Crystal record: RuFeS4 (P2/m)

RuFeS4 was modelled from RuFeTe4 (P2/m; itself made from FeTe2 by substitution) by replacing Te by S.

Our DFT code relaxed the cell in LDA, with our DFT code's soft PAW datasets, plane waves to 420 eV, Gaussian smearing of 0.02 eV. That geometry also served for the hybrid HSE06 (VASP). A copy was also relaxed with the machine-learned potential MACE-MPA-0.

Computing times, on virtual CPUs of a shared Intel Xeon (Granite Rapids) server
Method | k-points | One run
LDA (our DFT code) | 6×8×5 | 32 s on 1 CPU
r2SCAN (our DFT code) | 6×8×5 | 46 s on 1 CPU
HSE06 (VASP) | 3×4×3 | not given
MACE-MPA-0 | n/a | under 1 s on 1 CPU
One run is the wall time to compute the 6-atom cell from scratch, at fixed geometry with those k-points, plus any analysis of its bands, orbitals and charges, which differs between methods.

The HSE06 k-mesh misses a band edge, which was reached by a step of 0.20 eV along the LDA bands. The properties listed below are for a state with no moment on Fe. The formation energy's elemental references include the S8 molecule.

Property | LDA | HSE06 | MACE-MPA-0
Band gap (eV) | 0.72 | 1.82 | n/a
Formation energy (eV/atom) | −0.837 | n/a | −0.440
Volume per atom (Å³) | 13.77 | n/a | 14.72
Bulk modulus (GPa) | 186 | n/a | 174
Shear modulus (GPa) | 129 | n/a | 97
Debye temperature from elasticity (K) | 652 | n/a | 576

In LDA the gap is indirect; the valence edge is mainly Ru d and S p; the conduction edge is mainly S p.

At 0 K, LDA finds no imaginary vibration at the zone centre.

data_RuFeS4
_symmetry_space_group_name_H-M 'P2/m'
_symmetry_Int_Tables_number 10
_cell_length_a 4.427
_cell_length_b 3.43
_cell_length_c 5.441
_cell_angle_alpha 90
_cell_angle_beta 90.08
_cell_angle_gamma 90
loop_
_atom_site_label
_atom_site_fract_x
_atom_site_fract_y
_atom_site_fract_z
Fe1 0 0 0
Ru1 0.5 0.5 0.5
S1 0.1947 0 0.6303
S2 0.2875 0.5 0.1157

Fe has 6 S at 2.19 to 2.23 Å; Ru has 6 S at 2.29 to 2.30 Å.